Relaxed structures: H2FeSO5

One point defect at a time was put into H2FeSO5: O vacancy (3-fold site); Fe vacancy. The perfect cell has 36 atoms. Its lattice was held, and the atoms relaxed.

A neutral O vacancy (3-fold site) in H2FeSO5 (C2/c), 36-atom cell, spin-polarized, relaxed in LDA (VASP):
35
Lattice="6.6639 0 -0.1161 0.0521 3.8727 6.5676 0.0521 -3.8727 6.5676" pbc="T T T"
O 1.467 0.247 0.925
H 6.632 -0.286 1.153
O 5.865 -0.874 1.477
S 2.52 -0.627 1.507
H 5.078 -0.298 1.779
O 3.598 0.236 2.084
O 1.932 -1.467 2.567
Fe 0.076 -1.883 3.244
Fe 3.352 1.863 3.377
O 6.496 -0.22 4.192
O 1.717 1.254 4.195
H 5.239 0.292 4.477
O 4.32 0.697 4.836
H 3.816 -0.098 5.16
S 0.958 0.412 5.191
O 3.468 -2.052 5.622
O 0.212 1.388 6.067
Fe 1.616 -1.709 6.42
Fe 5.028 1.956 6.389
O 3.17 2.391 7.033
O 6.431 -1.538 7.147
O 4.78 0.204 7.573
H 3.312 -0.32 7.932
O 2.512 -0.908 8.165
S 5.833 -0.666 8.171
H 1.754 -0.336 8.525
O 0.259 0.192 8.85
O 5.23 -1.465 9.248
O 4.855 1.484 10.223
O 3.122 -0.129 10.819
H 1.617 0.312 11.234
S 4.175 0.804 11.325
O 0.845 0.923 11.493
H 6.709 0.402 11.729
O 5.176 -0.002 12.095
